Relaxed structures: BaNbS3

In BaNbS3, one Nb atom in 6 was replaced by Zr or Bi. All runs used one cell of 30 atoms, in which the atoms and the lattice relaxed.

Zr substituting for Nb in BaNbS3 (P63/mmc), 1 in 6, relaxed in r2SCAN:
{"group": "R-3", "cell": {"a": 11.993, "c": 17.381}, "sites": [["Ba", "18f", 0.0011, 0.3356, 0.7516], ["Nb", "3b", 0, 0, 0.5], ["Nb", "6c", 0, 0, 0.1732], ["Nb", "6c", 0, 0, 0.3337], ["S", "18f", 0.0013, 0.1702, 0.5823], ["S", "18f", 0.0033, 0.1721, 0.911], ["S", "18f", 0.0042, 0.1724, 0.2536], ["Zr", "3a", 0, 0, 0]]}

Zr substituting for Nb in BaNbS3 (P63/mmc), 1 in 6, relaxed in PBEsol:
{"group": "R-3", "cell": {"a": 11.725, "c": 17.164}, "sites": [["Ba", "18f", 0.0006, 0.3326, 0.0845], ["Nb", "3b", 0, 0, 0.5], ["Nb", "6c", 0, 0, 0.1728], ["Nb", "6c", 0, 0, 0.334], ["S", "18f", 0.0007, 0.8274, 0.4177], ["S", "18f", 0.0009, 0.1741, 0.911], ["S", "18f", 0.0017, 0.1744, 0.2535], ["Zr", "3a", 0, 0, 0]]}

Bi substituting for Nb in BaNbS3 (P63/mmc), 1 in 6, relaxed in r2SCAN:
{"group": "R-3", "cell": {"a": 11.977, "c": 17.997}, "sites": [["Ba", "18f", 0.0025, 0.3421, 0.7559], ["Bi", "3a", 0, 0, 0], ["Nb", "3b", 0, 0, 0.5], ["Nb", "6c", 0, 0, 0.186], ["Nb", "6c", 0, 0, 0.3379], ["S", "18f", 0.002, 0.8293, 0.1016], ["S", "18f", 0.0044, 0.8322, 0.7385], ["S", "18f", 0.0104, 0.8363, 0.4207]]}

Bi substituting for Nb in BaNbS3 (P63/mmc), 1 in 6, relaxed in PBEsol:
{"group": "R-3", "cell": {"a": 11.723, "c": 17.765}, "sites": [["Ba", "18f", 0.0013, 0.3404, 0.7541], ["Bi", "3a", 0, 0, 0], ["Nb", "3b", 0, 0, 0.5], ["Nb", "6c", 0, 0, 0.1854], ["Nb", "6c", 0, 0, 0.3389], ["S", "18f", 0.0008, 0.1733, 0.2613], ["S", "18f", 0.002, 0.1761, 0.8985], ["S", "18f", 0.0061, 0.8305, 0.4205]]}
